K6CO (P-6m2)

This crystal was derived from Li6CS (P-6m2; itself made from Li3Sb by substitution) by replacing S by Se, then replacing Li by K, then replacing Se by O.

PBEsol: plane-wave DFT (VASP), gave the structure
MACE-MPA-0: machine-learned potential, relaxed for itself
r2SCAN: meta-GGA DFT (VASP), at the PBEsol geometry

Computing times, on virtual CPUs of a shared server
Method | k-points | One run
PBEsol (VASP) | 8×8×4 | 2.6 min on 1 CPU
r2SCAN (VASP) | 8×8×4 | 4.8 min on 2 CPUs
MACE-MPA-0 | n/a | under 1 s on 1 CPU
One run is the wall time to compute the 8-atom cell from scratch, at fixed geometry with those k-points, plus any analysis of its bands, orbitals and charges, which differs between methods.

A machine-learned potential finds that this structure, once disturbed, distorts and gains at least 216 meV per atom. The density of states is a broadened average over interpolated bands, and can be 20% or more from the value at the Fermi level itself. The formation energy's elemental references include diamond-cubic C.

The crystal is hexagonal (P-6m2). Its primitive cell in POSCAR format:
K6CO
1.0
5.53 0 0
-2.765 4.7891 0
0 0 8.8984
K C O
6 1 1
Direct
0.3333 0.6667 0.6899
0.6667 0.3333 0.1989
0 0 0
0 0 0.5
0.3333 0.6667 0.3101
0.6667 0.3333 0.8011
0.3333 0.6667 0
0.6667 0.3333 0.5

Method | Formation energy (eV/atom) | Volume per atom (Å³) | Density of states at E_F (states/eV per atom)
PBEsol | 0.383 | 29.46 | 0.53
MACE-MPA-0 | 0.316 | 31.25 | n/a
r2SCAN | n/a | n/a | 0.47

It has no band gap in PBEsol, and the states at the Fermi level are mainly C p.

At 0 K, MACE-MPA-0 finds it unstable, with imaginary vibration at the zone centre (down to 155i cm⁻¹). In PBEsol it is unstable against its elements.